Relaxed structures: LiTaO3

The crystal structure of LiTaO3 was changed from Cmcm to R3c or P4/mbm. The composition was held, and the atoms and the lattice relaxed within each structure's symmetry.

LiTaO3 (Cmcm), relaxed in PBEsol (VASP):
{"group": "Cmcm", "cell": {"a": 6.589, "b": 7.526, "c": 5.636}, "sites": [["Li", "4b", 0, 0.5, 0], ["O", "4c", 0, 0.3169, 0.75], ["O", "8e", 0.1906, 0, 0], ["Ta", "4c", 0, 0.0784, 0.75]]}

LiTaO3 (Cmcm), relaxed in rVV10 (Quantum ESPRESSO):
{"group": "Cmcm", "cell": {"a": 6.613, "b": 7.498, "c": 5.719}, "sites": [["Li", "4b", 0, 0.5, 0], ["O", "4c", 0, 0.3205, 0.75], ["O", "8e", 0.192, 0, 0], ["Ta", "4c", 0, 0.0788, 0.75]]}

LiTaO3 (Cmcm), relaxed in AM05 (SIESTA):
{"group": "Cmcm", "cell": {"a": 6.64, "b": 7.568, "c": 5.629}, "sites": [["Li", "4b", 0, 0.5, 0], ["O", "4c", 0, 0.3144, 0.75], ["O", "8e", 0.1886, 0, 0], ["Ta", "4c", 0, 0.0779, 0.75]]}

LiTaO3 (P4/mbm), unstable to distortion according to a learned potential, relaxed in rVV10 (Quantum ESPRESSO):
{"group": "P4/mbm", "cell": {"a": 5.428, "c": 3.956}, "sites": [["Li", "2c", 0, 0.5, 0.5], ["O", "2b", 0, 0, 0.5], ["O", "4g", 0.1757, 0.3243, 0], ["Ta", "2a", 0, 0, 0]]}

LiTaO3 (P4/mbm), unstable to distortion according to a learned potential, relaxed in AM05 (SIESTA):
{"group": "P4/mbm", "cell": {"a": 5.376, "c": 3.919}, "sites": [["Li", "2c", 0, 0.5, 0.5], ["O", "2b", 0, 0, 0.5], ["O", "4g", 0.1788, 0.3212, 0], ["Ta", "2a", 0, 0, 0]]}
